Relaxed structures: Li3ZnSc8Ni4

In Li3ZnSc8Ni4, every Zn atom was replaced by Ag, Cd or In. Each began in the structure of Li3ZnSc8Ni4, and the atoms and the lattice relaxed within its symmetry.

Li3AgSc8Ni4 (I4/mmm), relaxed in PBEsol (VASP):
{"group": "I4/mmm", "cell": {"a": 6.329, "c": 14.127}, "sites": [["Ag", "2b", 0, 0, 0.5], ["Li", "2a", 0, 0, 0], ["Li", "4c", 0, 0.5, 0], ["Ni", "4d", 0, 0.5, 0.25], ["Ni", "4e", 0, 0, 0.2441], ["Sc", "16m", 0.2475, 0.2475, 0.3566]]}

Li3CdSc8Ni4 (I4/mmm), relaxed in PBEsol (VASP):
{"group": "I4/mmm", "cell": {"a": 6.313, "c": 14.59}, "sites": [["Cd", "2b", 0, 0, 0.5], ["Li", "2a", 0, 0, 0], ["Li", "4c", 0, 0.5, 0], ["Ni", "4d", 0, 0.5, 0.25], ["Ni", "4e", 0, 0, 0.2461], ["Sc", "16m", 0.2487, 0.2487, 0.353]]}

Li3InSc8Ni4 (I4/mmm), relaxed in PBEsol (VASP):
{"group": "I4/mmm", "cell": {"a": 6.285, "c": 14.893}, "sites": [["In", "2b", 0, 0, 0.5], ["Li", "2a", 0, 0, 0], ["Li", "4c", 0, 0.5, 0], ["Ni", "4d", 0, 0.5, 0.25], ["Ni", "4e", 0, 0, 0.2395], ["Sc", "16m", 0.2471, 0.2471, 0.3514]]}
